Relaxed structures: Sn3GeO4

A uniaxial stress strained Sn3GeO4 along [001]. Positive strain is tensile. Indices refer to the conventional cell of the ordered crystal (Cm). On the tetragonal axes of the simpler crystal in which Ge and Sn aren't told apart, [001] is of the type <001>. The atoms and the rest of the lattice relaxed, so that the only stress is the imposed one.

Sn3GeO4 (Cm), unstable to distortion according to a learned potential, relaxed in rev-vdW-DF2 (VASP):
{"group": "Cm", "cell": {"a": 5.375, "b": 5.369, "c": 9.46, "beta": 90.14}, "sites": [["Ge", "2a", 0.2253, 0, 0.6359], ["O", "4b", 0.0013, 0.2502, 0.2549], ["O", "4b", 0.0094, 0.2445, 0.7396], ["Sn", "2a", 0.2505, 0.5, 0.8639], ["Sn", "2a", 0.2509, 0, 0.131], ["Sn", "2a", 0.2519, 0.5, 0.3801]]}

Sn3GeO4 (Cm), -1% uniaxial strain along [001], relaxed in rev-vdW-DF2 (VASP):
{"group": "Cm", "cell": {"a": 5.38, "b": 5.374, "c": 9.366, "beta": 90.12}, "sites": [["Ge", "2a", 0.2249, 0, 0.6352], ["O", "4b", 0.0013, 0.2502, 0.2548], ["O", "4b", 0.0097, 0.2443, 0.7397], ["Sn", "2a", 0.2504, 0.5, 0.8649], ["Sn", "2a", 0.251, 0, 0.13], ["Sn", "2a", 0.2517, 0.5, 0.381]]}

Sn3GeO4 (Cm), +1% uniaxial strain along [001], relaxed in rev-vdW-DF2 (VASP):
{"group": "Cm", "cell": {"a": 5.353, "b": 5.353, "c": 9.555, "beta": 90.01}, "sites": [["Ge", "2a", 0.2525, 0.5, 0.6372], ["O", "4b", 0.4992, 0.2505, 0.739], ["O", "4b", 0.4997, 0.25, 0.255], ["Sn", "2a", 0.2497, 0.5, 0.1319], ["Sn", "2a", 0.2498, 0, 0.3797], ["Sn", "2a", 0.2501, 0, 0.8631]]}

Sn3GeO4 (Cm), +2% uniaxial strain along [001], relaxed in rev-vdW-DF2 (VASP):
{"group": "Cm", "cell": {"a": 5.349, "b": 5.349, "c": 9.65, "beta": 90.0}, "sites": [["Ge", "2a", 0.2494, 0, 0.6377], ["O", "4b", 0, 0.25, 0.2553], ["O", "4b", 0.0002, 0.2499, 0.7388], ["Sn", "2a", 0.25, 0.5, 0.862], ["Sn", "2a", 0.25, 0, 0.1331], ["Sn", "2a", 0.25, 0.5, 0.379]]}

Sn3GeO4 (Cm), +2% uniaxial strain along [001], other dimensions held, relaxed in rev-vdW-DF2 (VASP):
{"group": "Cm", "cell": {"a": 5.374, "b": 5.369, "c": 9.65, "beta": 90.15}, "sites": [["Ge", "2a", 0.2243, 0, 0.6371], ["O", "4b", 0.0014, 0.2502, 0.2554], ["O", "4b", 0.0097, 0.2442, 0.7394], ["Sn", "2a", 0.2505, 0.5, 0.8615], ["Sn", "2a", 0.2509, 0, 0.1335], ["Sn", "2a", 0.2521, 0.5, 0.3784]]}
